Relaxed structures: ZnC4H4O4

In ZnC4H4O4, one C atom in 16 (3-fold site) was replaced by N or Si. All runs used one cell of 52 atoms, in which the atoms and the lattice relaxed.

ZnC4H4O4 (C2), relaxed in r2SCAN+D4:
{"group": "C2", "cell": {"a": 7.604, "b": 5.881, "c": 6.211, "beta": 108.72}, "sites": [["C", "4c", 0.0962, 0.4916, 0.5869], ["C", "4c", 0.1298, 0.6835, 0.7558], ["H", "4c", 0.1205, 0.3342, 0.686], ["H", "4c", 0.2037, 0.4971, 0.5058], ["O", "4c", 0.0058, 0.8107, 0.2522], ["O", "4c", 0.2115, 0.2137, 0.0986], ["Zn", "2a", 0, 0.0092, 0]]}

N substituting for C (3-fold site) in ZnC4H4O4 (C2), 1 in 16, spin-polarized, relaxed in HSE06:
52
Lattice="-5.5051 0.0068 -5.967 2.0405 -6.2776 -6.0446 -2.0508 -6.3042 6.0686" pbc="T T T"
C -1.237 -6.234 -9.51
H -2.214 -6.207 -9.029
H -3.915 -4.034 -7.947
C -4.069 -8.348 -7.39
O -3.18 -8.283 -6.499
Zn -1.705 -3.214 -6.037
O -0.32 -8.287 -5.485
O -4.065 -5.124 -5.482
O -4.162 -11.425 -5.369
C 0.54 -8.349 -4.567
C -3.176 -5.191 -4.593
O -2.191 -4.412 -4.567
C -3.239 -11.481 -4.517
O -2.251 -10.708 -4.536
O 1.51 -7.553 -4.506
H -3.268 -7.205 -4.065
H 0.494 -4.026 -4.092
H -3.235 -0.914 -3.992
C 0.426 -9.419 -3.515
C -3.275 -6.252 -3.529
H -0.56 -9.337 -3.056
H -4.263 -6.181 -3.075
H -0.506 -3.027 -3.083
H -4.999 -9.277 -2.86
H -1.201 -6.158 -2.936
H -5.041 -3.106 -2.847
C -2.188 -6.246 -2.481
C -5.982 -9.378 -2.399
C -6.031 -3.149 -2.391
H -2.022 -0.89 -1.989
H -2.18 -7.201 -1.95
H -6.061 -4.094 -1.842
O -3.223 -10.58 -1.532
O 0.467 -7.558 -1.461
O -3.281 -4.398 -1.468
C -2.303 -5.186 -1.419
N -2.399 -11.56 -1.335
C -6.095 -8.334 -1.32
O -1.43 -11.364 -0.486
O -1.436 -5.124 -0.507
O -5.211 -8.276 -0.426
Zn -0.01 -6.365 0.015
Zn -3.788 -3.247 0.034
Zn -0.066 -0.101 0.042
O -2.365 -8.247 0.581
C -1.484 -8.308 1.478
O -0.516 -7.508 1.523
H -1.621 -4.09 1.989
C -1.57 -9.385 2.526
H -3.264 -5.945 3.135
C -4.208 -6.219 3.612
O -1.581 -7.568 4.626

N substituting for C (3-fold site) in ZnC4H4O4 (C2), 1 in 16, spin-polarized, relaxed in PBEsol:
52
Lattice="-5.468 0.0117 -5.8658 2.0271 -6.2164 -5.9384 -2.0329 -6.2472 5.9682" pbc="T T T"
O -3.932 -7.452 -10.263
C -1.226 -6.188 -9.36
H -2.22 -6.186 -8.888
H -3.897 -4.021 -7.759
C -4.053 -8.257 -7.251
O -3.165 -8.155 -6.346
Zn 1.96 -6.289 -5.892
Zn -1.7 -3.146 -5.932
O -0.303 -8.157 -5.424
O -4.028 -5.027 -5.426
O -4.122 -11.266 -5.313
C 0.551 -8.257 -4.488
C -3.142 -5.129 -4.521
O -2.141 -4.353 -4.469
C -3.203 -11.355 -4.443
O -2.199 -10.583 -4.436
O -5.945 -7.409 -4.339
H 0.506 -4.015 -4.075
H -3.229 -7.163 -4.047
H -3.196 -0.926 -3.977
C 0.427 -9.352 -3.465
C -3.247 -6.213 -3.484
C 0.481 -3.074 -3.496
H -0.578 -9.292 -3.016
H -4.253 -6.163 -3.037
H -0.524 -3.043 -3.044
H -1.167 -6.138 -2.872
H -4.938 -9.223 -2.793
H -4.986 -3.125 -2.775
C -2.171 -6.206 -2.424
C -5.939 -9.308 -2.339
C -5.994 -3.142 -2.331
H -2.173 -7.16 -1.866
H -2.001 -0.908 -1.918
H -6.042 -4.084 -1.754
O -3.224 -10.456 -1.523
O -3.285 -4.336 -1.465
O 0.429 -7.477 -1.448
C -2.294 -5.124 -1.387
N -2.4 -11.444 -1.285
C -6.065 -8.243 -1.284
O -1.434 -5.031 -0.457
O -1.421 -11.211 -0.436
O -5.184 -8.149 -0.372
Zn -0.01 -6.276 0.021
Zn -3.757 -3.182 0.031
O -2.338 -8.122 0.539
C -1.46 -8.219 1.453
H -1.596 -4.081 1.902
H -3.219 -5.894 3.09
C -4.176 -6.174 3.567
O -1.604 -7.488 4.535

N substituting for C (3-fold site) in ZnC4H4O4 (C2), 1 in 16, spin-polarized, relaxed in r2SCAN:
52
Lattice="-5.5483 0.0074 -5.9197 1.9382 -6.1273 -5.8867 -1.9414 -6.1467 5.9055" pbc="T T T"
O -4.096 -7.326 -10.273
C -1.38 -6.129 -9.32
H -2.353 -6.118 -8.831
H -4.014 -3.988 -7.791
C -4.137 -8.127 -7.313
O -3.227 -7.998 -6.44
Zn 1.87 -6.151 -5.842
O -4.117 -4.915 -5.401
O -4.215 -11.055 -5.289
O -0.407 -7.994 -5.344
C -3.273 -11.18 -4.454
O -2.26 -10.431 -4.463
C -3.211 -5.047 -4.525
O -2.208 -4.283 -4.484
C 0.469 -8.121 -4.437
O -6.026 -7.272 -4.398
H -3.284 -7.087 -4.066
H 0.445 -3.977 -4.042
H -3.277 -0.945 -3.987
C -3.298 -6.15 -3.502
C 0.419 -3.054 -3.456
C 0.372 -9.239 -3.433
H -0.613 -9.195 -2.964
H -4.283 -6.104 -3.036
H -0.564 -3.037 -2.984
H -4.981 -9.123 -2.914
H -1.21 -6.1 -2.932
H -5.025 -3.104 -2.897
C -2.195 -6.144 -2.466
C -5.961 -9.192 -2.44
C -6.011 -3.12 -2.431
H -2.205 -7.076 -1.893
H -6.05 -4.048 -1.851
H -2.083 -0.933 -1.925
O -3.222 -10.27 -1.594
C -2.286 -5.029 -1.457
O -3.271 -4.242 -1.533
N -2.39 -11.25 -1.354
C -6.059 -8.101 -1.405
O 0.424 -7.352 -1.445
O -1.403 -4.905 -0.557
O -1.381 -10.982 -0.55
O -5.157 -7.979 -0.524
Zn -3.721 -9.209 -0.032
Zn -0.006 -6.139 0.015
Zn -3.745 -3.096 -0.032
O -2.356 -7.95 0.568
C -1.458 -8.073 1.452
H -1.559 -4.041 1.876
H -3.176 -5.895 2.984
C -4.127 -6.121 3.471
O -1.517 -7.347 4.476

N substituting for C (3-fold site) in ZnC4H4O4 (C2), 1 in 16, spin-polarized, relaxed in r2SCAN+D4:
52
Lattice="-5.6033 0.0089 -5.8712 1.9672 -5.8824 -5.8437 -1.9642 -5.8966 5.8602" pbc="T T T"
O -4.132 -6.998 -10.159
C -1.391 -5.916 -9.236
H -2.36 -5.892 -8.739
H -4.073 -3.889 -7.703
C -4.171 -7.798 -7.267
O -3.231 -7.608 -6.439
Zn 1.885 -5.831 -5.777
O -0.413 -7.596 -5.268
O -4.16 -4.641 -5.323
O -4.265 -10.519 -5.199
O -2.24 -10.03 -4.462
C -3.223 -4.838 -4.493
O -2.187 -4.118 -4.48
C -3.295 -10.715 -4.411
C 0.473 -7.775 -4.381
O -6.091 -6.927 -4.329
H -3.288 -6.887 -4.06
H 0.437 -3.869 -4.02
H -3.328 -0.979 -3.942
C -3.306 -5.956 -3.487
C 0.377 -8.918 -3.407
C 0.413 -2.957 -3.417
H -4.287 -5.92 -3.015
H -0.603 -8.883 -2.93
H -5.061 -8.794 -2.89
H -1.214 -5.913 -2.934
H -5.1 -3.049 -2.882
H -0.566 -2.95 -2.939
C -2.195 -5.942 -2.461
C -6.037 -8.85 -2.409
C -6.081 -3.052 -2.409
H -2.207 -6.861 -1.868
H -2.139 -0.95 -1.86
H -6.126 -3.973 -1.821
O -3.229 -9.776 -1.625
O -3.281 -4.031 -1.572
C -2.281 -4.798 -1.487
N -2.384 -10.74 -1.37
C -6.13 -7.742 -1.393
O 0.413 -7.065 -1.42
O -1.362 -10.432 -0.599
O -1.386 -4.622 -0.608
O -5.204 -7.562 -0.547
Zn -3.769 -2.92 -0.054
Zn -3.756 -8.759 -0.046
Zn -0.003 -5.832 0.02
O -2.399 -7.53 0.611
C -1.487 -7.704 1.472
H -1.586 -3.953 1.842
H -3.229 -5.726 2.955
C -4.182 -5.905 3.456
O -1.558 -7.026 4.458
